Relaxed structures: WRh2Cu

Films of WRh2Cu with (100) faces were cut to different thicknesses. Each has the bulk's composition, and bare surfaces. Indices refer to the conventional cell of the ordered crystal (I4/mmm). On the tetragonal axes of the simpler crystal in which Cu and W aren't told apart, (100) is of the type {110}. The in-plane lattice was held at the bulk's, and all atoms relaxed.

WRh2Cu (I4/mmm), relaxed in r2SCAN+SOC:
{"group": "I4/mmm", "cell": {"a": 3.885, "c": 7.229}, "sites": [["Cu", "2b", 0, 0, 0.5], ["Rh", "4d", 0, 0.5, 0.25], ["W", "2a", 0, 0, 0]]}

The (100) surface of WRh2Cu (I4/mmm), 3.9 Å film, relaxed in r2SCAN:
8
Lattice="7.234 0 0 0 3.883 0 0 0 14.9273" pbc="T T F"
Cu 0 1.941 6.259
Rh 2.08 0 6.501
Rh 5.154 0 6.501
W 3.617 1.941 6.942
W 0 0 7.985
Rh 1.537 1.941 8.427
Rh 5.697 1.941 8.427
Cu 3.617 0 8.669

The (100) surface of WRh2Cu (I4/mmm), 3.9 Å film, relaxed in PBEsol:
8
Lattice="7.2473 0 0 0 3.8546 0 0 0 14.9273" pbc="T T F"
Cu 0 1.927 6.275
Rh 2.075 0 6.507
Rh 5.172 0 6.507
W 3.624 1.927 6.938
W 0 0 7.989
Rh 1.549 1.927 8.42
Rh 5.699 1.927 8.42
Cu 3.624 0 8.652

The (100) surface of WRh2Cu (I4/mmm), 3.9 Å film, relaxed in r2SCAN+SOC:
8
Lattice="7.2294 0 0 0 3.8847 0 0 0 14.9273" pbc="T T F"
Cu 0 1.942 6.262
Rh 2.075 0 6.5
Rh 5.154 0 6.5
W 3.615 1.942 6.939
W 0 0 7.988
Rh 1.54 1.942 8.428
Rh 5.69 1.942 8.428
Cu 3.615 0 8.665

The (100) surface of WRh2Cu (I4/mmm), 5.8 Å film, relaxed in r2SCAN:
12
Lattice="7.234 0 0 0 3.883 0 0 0 16.8546" pbc="T T F"
Rh 1.971 0 6.466
Rh 5.263 0 6.466
Cu 0 1.941 6.524
W 3.617 1.941 6.614
W 0 0 8.427
Cu 3.617 0 8.427
Rh 1.815 1.941 8.427
Rh 5.419 1.941 8.427
W 3.617 1.941 10.24
Cu 0 1.941 10.331
Rh 1.971 0 10.388
Rh 5.263 0 10.388

The (100) surface of WRh2Cu (I4/mmm), 5.8 Å film, relaxed in PBEsol:
12
Lattice="7.2473 0 0 0 3.8546 0 0 0 16.8546" pbc="T T F"
Rh 1.955 0 6.49
Rh 5.292 0 6.49
Cu 0 1.927 6.547
W 3.624 1.927 6.608
W 0 0 8.427
Cu 3.624 0 8.427
Rh 1.831 1.927 8.427
Rh 5.416 1.927 8.427
W 3.624 1.927 10.247
Cu 0 1.927 10.308
Rh 1.955 0 10.364
Rh 5.292 0 10.364

The (100) surface of WRh2Cu (I4/mmm), 5.8 Å film, relaxed in r2SCAN+SOC:
12
Lattice="7.2294 0 0 0 3.8847 0 0 0 16.8546" pbc="T T F"
Rh 1.968 0 6.465
Rh 5.261 0 6.465
Cu 0 1.942 6.523
W 3.615 1.942 6.614
W 0 0 8.427
Cu 3.615 0 8.427
Rh 1.813 1.942 8.427
Rh 5.417 1.942 8.427
W 3.615 1.942 10.241
Cu 0 1.942 10.332
Rh 1.968 0 10.39
Rh 5.261 0 10.39

The (100) surface of WRh2Cu (I4/mmm), 7.7 Å film, relaxed in r2SCAN:
16
Lattice="7.234 0 0 0 3.883 0 0 0 18.7819" pbc="T T F"
Rh 1.994 0 6.461
Rh 5.24 0 6.461
Cu 0 1.941 6.49
W 3.617 1.941 6.661
W 0 0 8.311
Rh 1.815 1.941 8.416
Rh 5.419 1.941 8.416
Cu 3.617 0 8.495
Cu 0 1.941 10.287
Rh 1.802 0 10.366
Rh 5.432 0 10.366
W 3.617 1.941 10.471
W 0 0 12.121
Cu 3.617 0 12.292
Rh 1.623 1.941 12.321
Rh 5.611 1.941 12.321

The (100) surface of WRh2Cu (I4/mmm), 7.7 Å film, relaxed in PBEsol:
16
Lattice="7.2473 0 0 0 3.8546 0 0 0 18.7819" pbc="T T F"
Rh 1.982 0 6.494
Rh 5.266 0 6.494
Cu 0 1.927 6.516
W 3.624 1.927 6.666
W 0 0 8.323
Rh 1.824 1.927 8.425
Rh 5.423 1.927 8.425
Cu 3.624 0 8.5
Cu 0 1.927 10.282
Rh 1.799 0 10.357
Rh 5.448 0 10.357
W 3.624 1.927 10.459
W 0 0 12.116
Cu 3.624 0 12.266
Rh 1.642 1.927 12.288
Rh 5.605 1.927 12.288

The (100) surface of WRh2Cu (I4/mmm), 7.7 Å film, relaxed in r2SCAN+SOC:
16
Lattice="7.2294 0 0 0 3.8847 0 0 0 18.7819" pbc="T T F"
Rh 1.99 0 6.46
Rh 5.24 0 6.46
Cu 0 1.942 6.49
W 3.615 1.942 6.658
W 0 0 8.31
Rh 1.814 1.942 8.416
Rh 5.416 1.942 8.416
Cu 3.615 0 8.494
Cu 0 1.942 10.288
Rh 1.801 0 10.366
Rh 5.428 0 10.366
W 3.615 1.942 10.472
W 0 0 12.124
Cu 3.615 0 12.292
Rh 1.625 1.942 12.322
Rh 5.604 1.942 12.322

The (100) surface of WRh2Cu (I4/mmm), 9.6 Å film, relaxed in r2SCAN:
20
Lattice="7.234 0 0 0 3.883 0 0 0 20.7092" pbc="T T F"
Rh 2.002 0 6.446
Rh 5.232 0 6.446
Cu 0 1.941 6.466
W 3.617 1.941 6.674
W 0 0 8.327
Rh 1.791 1.941 8.406
Rh 5.443 1.941 8.406
Cu 3.617 0 8.498
Rh 1.753 0 10.355
Rh 5.481 0 10.355
Cu 0 1.941 10.355
W 3.617 1.941 10.355
Cu 3.617 0 12.211
Rh 1.791 1.941 12.303
Rh 5.443 1.941 12.303
W 0 0 12.382
W 3.617 1.941 14.035
Cu 0 1.941 14.243
Rh 2.002 0 14.264
Rh 5.232 0 14.264

The (100) surface of WRh2Cu (I4/mmm), 9.6 Å film, relaxed in PBEsol:
20
Lattice="7.2473 0 0 0 3.8546 0 0 0 20.7092" pbc="T T F"
Rh 1.984 0 6.486
Rh 5.264 0 6.486
Cu 0 1.927 6.502
W 3.624 1.927 6.682
W 0 0 8.352
Rh 1.802 1.927 8.421
Rh 5.446 1.927 8.421
Cu 3.624 0 8.502
Rh 1.762 0 10.355
Rh 5.486 0 10.355
Cu 0 1.927 10.355
W 3.624 1.927 10.355
Cu 3.624 0 12.207
Rh 1.802 1.927 12.288
Rh 5.446 1.927 12.288
W 0 0 12.357
W 3.624 1.927 14.028
Rh 1.984 0 14.223
Rh 5.264 0 14.223
Cu 0 1.927 14.207

The (100) surface of WRh2Cu (I4/mmm), 9.6 Å film, relaxed in r2SCAN+SOC:
20
Lattice="7.2294 0 0 0 3.8847 0 0 0 20.7092" pbc="T T F"
Rh 1.998 0 6.444
Rh 5.231 0 6.444
Cu 0 1.942 6.466
W 3.615 1.942 6.669
W 0 0 8.326
Rh 1.79 1.942 8.406
Rh 5.44 1.942 8.406
Cu 3.615 0 8.495
Rh 1.754 0 10.355
Rh 5.476 0 10.355
Cu 0 1.942 10.355
W 3.615 1.942 10.355
Cu 3.615 0 12.214
Rh 1.79 1.942 12.303
Rh 5.44 1.942 12.303
W 0 0 12.383
W 3.615 1.942 14.041
Cu 0 1.942 14.243
Rh 1.998 0 14.265
Rh 5.231 0 14.265
